Ga2SbPAs2 (I-4m2)

Ga2SbPAs2 was built from Ga2AlPAs2 (I-4m2; itself made from GaAs by substitution) by replacing Al by Sb.

Structure relaxed by PBEsol in the program VASP. Relaxed separately: the machine-learned potential PET-OMat-S.

Computing times, on virtual CPUs of a shared server
Method | k-points | One run
PBEsol (VASP) | 10×10×10 | 3.3 min on 1 CPU
r2SCAN (VASP) | 10×10×10 | 7 min on 2 CPUs
PET-OMat-S | n/a | under 1 s on 1 CPU
One run is the wall time to compute the 6-atom cell from scratch, at fixed geometry with those k-points, plus any analysis of its bands, orbitals and charges, which differs between methods.

A machine-learned potential finds that this structure, once disturbed, distorts and gains at least 99 meV per atom. The density of states is a broadened average over interpolated bands, and can be 20% or more from the value at the Fermi level itself. The formation energy's elemental references include orthorhombic P.

{"space_group": "I-4m2 (No. 119)", "abc_angstrom": [3.988, 3.988, 18.697], "angles": [90, 90, 90], "sites": [["Sb", "2b", 0, 0, 0.5], ["P", "2d", 0.5, 0, 0.25], ["Ga", "4e", 0, 0, 0.1802], ["As", "4f", 0, 0.5, 0.1038]]}

At 0 K, PET-OMat-S finds it unstable against strain.

Property | Method and value
Formation energy (eV/atom) | PBEsol gives 0.005, PET-OMat-S gives −0.032
Volume per atom (Å³) | PBEsol gives 24.77, PET-OMat-S gives 26.05
Density of states at E_F (states/eV per atom) | PBEsol gives 0.44

It has no band gap in PBEsol.